Relaxed structures: In6Al12CN17

A second C atom was put on N sites at different distances from the first, in C-doped InAl2N3. All runs used one cell of 36 atoms, in which the atoms and the lattice relaxed.

In6Al12CN17 (Cm), spin-polarized, relaxed in r2SCAN:
{"group": "Cm", "cell": {"a": 12.064, "b": 9.648, "c": 7.778, "beta": 105.26}, "sites": [["Al", "2a", 0.0536, 0.5, 0.1066], ["Al", "2a", 0.1106, 0.5, 0.715], ["Al", "2a", 0.2181, 0, 0.4514], ["Al", "2a", 0.3933, 0.5, 0.7748], ["Al", "4b", 0.0585, 0.1683, 0.1027], ["Al", "4b", 0.1116, 0.1683, 0.7247], ["Al", "4b", 0.2186, 0.3333, 0.45], ["Al", "4b", 0.393, 0.1658, 0.7752], ["C", "2a", 0.1637, 0.5, 0.9676], ["In", "2a", 0.2751, 0, 0.0504], ["In", "2a", 0.45, 0.5, 0.3954], ["In", "4b", 0.2828, 0.3362, 0.0535], ["In", "4b", 0.4477, 0.1664, 0.3929], ["N", "2a", 0.0244, 0, 0.6743], ["N", "2a", 0.0798, 0, 0.2485], ["N", "2a", 0.2363, 0.5, 0.597], ["N", "2a", 0.3328, 0, 0.331], ["N", "2a", 0.4104, 0, 0.9193], ["N", "4b", 0.0214, 0.3332, 0.6697], ["N", "4b", 0.0785, 0.3324, 0.2521], ["N", "4b", 0.167, 0.1713, 0.9705], ["N", "4b", 0.2355, 0.167, 0.6016], ["N", "4b", 0.3352, 0.3334, 0.3342], ["N", "4b", 0.4163, 0.3324, 0.9171]]}

In6Al12CN17 (Cm), spin-polarized, relaxed in PBEsol:
{"group": "Cm", "cell": {"a": 12.058, "b": 9.663, "c": 7.773, "beta": 105.37}, "sites": [["Al", "2a", 0.0544, 0.5, 0.107], ["Al", "2a", 0.1116, 0.5, 0.7155], ["Al", "2a", 0.2178, 0, 0.4519], ["Al", "2a", 0.3927, 0.5, 0.7747], ["Al", "4b", 0.0581, 0.168, 0.1036], ["Al", "4b", 0.1115, 0.1679, 0.7241], ["Al", "4b", 0.2184, 0.3331, 0.4502], ["Al", "4b", 0.3929, 0.1657, 0.7752], ["C", "2a", 0.165, 0.5, 0.9691], ["In", "2a", 0.2761, 0, 0.0507], ["In", "2a", 0.4494, 0.5, 0.3944], ["In", "4b", 0.2818, 0.3356, 0.0517], ["In", "4b", 0.4478, 0.1664, 0.3927], ["N", "2a", 0.0239, 0, 0.6735], ["N", "2a", 0.0795, 0, 0.2493], ["N", "2a", 0.2366, 0.5, 0.5968], ["N", "2a", 0.3332, 0, 0.3313], ["N", "2a", 0.4107, 0, 0.9193], ["N", "4b", 0.0217, 0.3333, 0.67], ["N", "4b", 0.0784, 0.3323, 0.2527], ["N", "4b", 0.167, 0.1697, 0.971], ["N", "4b", 0.2356, 0.1669, 0.6018], ["N", "4b", 0.3352, 0.3332, 0.333], ["N", "4b", 0.4161, 0.3323, 0.9171]]}

In3Al6CN8 (P1), close pair, relaxed in r2SCAN:
36
Lattice="-2.0678 0.1115 7.4339 6.0184 -4.8283 -0.1725 6.0831 4.9076 -0.012" pbc="T T T"
In 9.212 -1.416 0.121
In 9.317 1.713 0.196
In 3.212 0.106 0.408
Al 6.523 -3.167 0.59
Al 6.435 0.118 0.653
Al 6.547 3.32 0.75
N 6.513 -1.538 1.687
N 6.462 1.7 1.825
N 0.456 0.051 1.857
N 9.417 1.71 2.314
N 3.434 3.275 2.422
N 3.381 0.1 2.499
In 4.597 -1.592 2.717
In 10.679 0.091 2.73
In 4.671 1.654 3.031
Al 7.815 -1.559 3.137
Al 7.791 1.729 3.237
Al 1.724 0.067 3.344
N 7.761 0.044 4.244
N 1.62 -1.554 4.412
N 1.615 1.696 4.458
N 4.915 -1.601 4.79
Al 6.037 -0.13 5.02
N -1.092 0.056 5
Al 5.877 -3.163 5.2
C 5.069 1.608 5.283
Al 5.994 3.393 5.415
Al 9.24 0.146 5.595
Al 3.157 -1.499 5.656
Al 3.107 1.714 5.81
N 3.111 -3.127 6.67
N 2.982 0.081 6.79
C 5.815 0.493 6.801
N 3.085 3.389 6.836
N 6.029 -2.985 7.032
N -0.003 -1.385 7.26

In3Al6CN8 (P1), close pair, relaxed in PBEsol:
36
Lattice="-2.0724 0.1207 7.4179 6.0115 -4.8193 -0.1838 6.0865 4.9114 -0.0087" pbc="T T T"
In 9.196 -1.374 0.097
In 9.31 1.713 0.184
In 3.211 0.125 0.414
Al 6.515 -3.155 0.581
Al 6.426 0.135 0.643
Al 6.544 3.325 0.757
N 6.514 -1.523 1.671
N 6.455 1.705 1.828
N 0.455 0.054 1.854
N 9.419 1.717 2.296
N 3.451 3.27 2.41
N 3.386 0.113 2.5
In 4.594 -1.587 2.687
In 10.678 0.098 2.712
Al 7.82 -1.55 3.113
In 4.683 1.652 3.07
Al 7.788 1.741 3.227
Al 1.721 0.072 3.337
N 7.77 0.052 4.223
N 1.613 -1.552 4.397
N 1.615 1.702 4.448
N 4.899 -1.599 4.762
Al 6.046 -0.15 4.982
N -1.093 0.056 4.988
Al 5.872 -3.156 5.174
C 5.093 1.594 5.35
Al 5.997 3.4 5.41
Al 3.145 -1.486 5.636
Al 9.236 0.163 5.574
Al 3.1 1.724 5.8
N 3.098 -3.116 6.646
C 5.741 0.599 6.711
N 2.962 0.088 6.772
N 3.078 3.398 6.824
N 6.021 -2.947 7.007
N -0.003 -1.36 7.257

In3Al6CN8 (P1), middle pair, relaxed in r2SCAN:
36
Lattice="-1.9748 0.0252 7.5632 6.0177 -4.9224 -0.0434 5.9386 4.8241 -0.0319" pbc="T T T"
In 9.241 -1.702 0.31
In 3.211 -0.003 0.372
In 9.183 1.621 0.398
Al 6.427 3.205 0.745
Al 6.479 -3.324 0.804
Al 6.454 -0.017 0.785
N 6.452 -1.669 1.862
N 0.464 -0.02 1.913
N 6.424 1.597 1.862
N 3.373 -3.257 2.525
N 3.341 -0.028 2.481
N 3.326 3.204 2.473
In 10.547 -0.076 2.904
In 4.568 1.608 2.942
In 4.603 -1.63 2.957
Al 7.723 -1.695 3.34
Al 1.711 -0.012 3.406
Al 7.683 1.578 3.376
N 7.624 -0.083 4.414
N 1.63 -1.614 4.518
N 1.616 1.611 4.533
N 4.933 -1.657 5.049
N 4.924 1.585 5.016
N -1.042 -0.012 5.062
Al 5.925 -0.025 5.349
Al 5.883 -3.297 5.433
Al 5.851 3.205 5.438
Al 3.14 -1.614 5.817
Al 9.139 -0.133 5.765
Al 3.174 1.588 5.829
C 3.135 -3.31 6.891
N 3.14 -0.002 6.92
N 3.139 3.171 6.896
C 6.119 -0.047 7.246
N 6.043 -3.297 7.286
N 0.07 -1.6 7.324

In3Al6CN8 (P1), middle pair, relaxed in PBEsol:
36
Lattice="-1.978 0.0227 7.5638 6.0144 -4.9181 -0.0452 5.939 4.8243 -0.0358" pbc="T T T"
In 9.237 -1.693 0.302
In 3.215 -0.005 0.368
In 9.197 1.62 0.384
Al 6.423 3.205 0.749
Al 6.472 -3.319 0.803
Al 6.449 -0.018 0.787
N 6.446 -1.667 1.863
N 0.461 -0.02 1.915
N 6.417 1.598 1.864
N 3.37 -3.258 2.517
N 3.339 -0.029 2.475
N 3.326 3.203 2.464
In 10.544 -0.074 2.897
In 4.565 1.606 2.938
In 4.6 -1.631 2.952
Al 7.716 -1.693 3.339
Al 1.706 -0.012 3.408
Al 7.677 1.58 3.374
N 7.624 -0.079 4.413
N 1.629 -1.614 4.518
N 1.615 1.611 4.533
N 4.93 -1.655 5.041
N 4.918 1.585 5.011
N -1.043 -0.014 5.059
Al 5.921 -0.024 5.346
Al 5.878 -3.294 5.427
Al 5.85 3.203 5.431
Al 3.138 -1.616 5.816
Al 9.133 -0.125 5.76
Al 3.166 1.588 5.826
C 3.134 -3.303 6.891
N 3.134 -0.001 6.919
N 3.134 3.173 6.896
C 6.109 -0.04 7.249
N 6.044 -3.295 7.286
N 6.006 3.22 7.291

In3Al6CN8 (P1), far pair, spin-polarized, relaxed in r2SCAN:
36
Lattice="-1.9804 -0.0276 7.5086 6.0461 -4.8311 -0.006 6.0744 4.8669 -0.0338" pbc="T T T"
In 3.234 -0.007 0.327
In 9.371 -1.568 0.375
In 9.391 1.625 0.354
Al 6.568 3.238 0.747
Al 6.563 -3.198 0.766
Al 6.495 0.01 0.793
N 0.472 0.016 1.848
N 6.501 -1.609 1.889
N 6.511 1.634 1.861
N 3.391 0.025 2.425
N 3.369 -3.223 2.514
N 3.414 3.256 2.489
In 10.735 0.035 2.928
In 4.642 1.626 2.914
In 4.612 -1.596 2.953
Al 1.762 0.052 3.35
Al 7.787 1.557 3.339
Al 7.809 -1.604 3.361
C 1.727 -1.584 4.521
N 7.737 -0.012 4.463
N 1.674 1.636 4.501
N 5.038 -1.627 5.017
N 4.961 1.58 4.997
N -1.054 -0.017 5.063
Al 5.989 -0.008 5.349
Al 5.985 -3.224 5.421
Al 5.899 3.181 5.399
Al 3.294 -1.622 5.837
Al 9.286 0.017 5.795
Al 3.216 1.584 5.804
N 3.242 -3.239 6.909
N 3.176 -0.006 6.906
N 3.238 3.213 6.862
N 6.16 3.177 7.237
N 6.162 -3.191 7.268
C 6.132 0.009 7.252

In3Al6CN8 (P1), far pair, spin-polarized, relaxed in PBEsol (doubtful):
36
Lattice="-2.0302 -0.0126 7.5253 6.0498 -4.8366 -0.0548 6.0544 4.8425 -0.0697" pbc="T T T"
In 9.367 1.625 0.24
In 9.355 -1.599 0.297
In 3.25 -0.013 0.317
Al 6.542 -3.215 0.726
Al 6.53 3.217 0.719
Al 6.476 -0.012 0.763
N 6.484 1.612 1.818
N 6.469 -1.629 1.851
N 0.455 0.009 1.854
N 3.382 0.026 2.415
N 9.435 1.578 2.35
N 3.381 3.229 2.46
In 4.584 -1.617 2.917
In 10.721 -0.003 2.855
In 4.644 1.617 2.905
Al 7.775 -1.621 3.308
Al 7.794 1.6 3.285
Al 1.742 0.002 3.357
N 7.707 -0.019 4.399
C 1.647 -1.615 4.511
N 1.634 1.626 4.495
N 4.995 -1.612 4.996
N 4.923 1.595 4.994
N -1.113 0.007 5.075
Al 5.973 0.012 5.288
Al 5.945 -3.23 5.371
Al 5.924 3.214 5.361
Al 9.226 0.004 5.722
Al 3.205 -1.614 5.786
Al 3.168 1.588 5.787
N 3.185 -3.228 6.875
N 3.122 -0.006 6.886
N 3.156 3.211 6.852
N 6.099 -3.208 7.233
C 6.065 -0.01 7.227
N 6.067 3.192 7.233
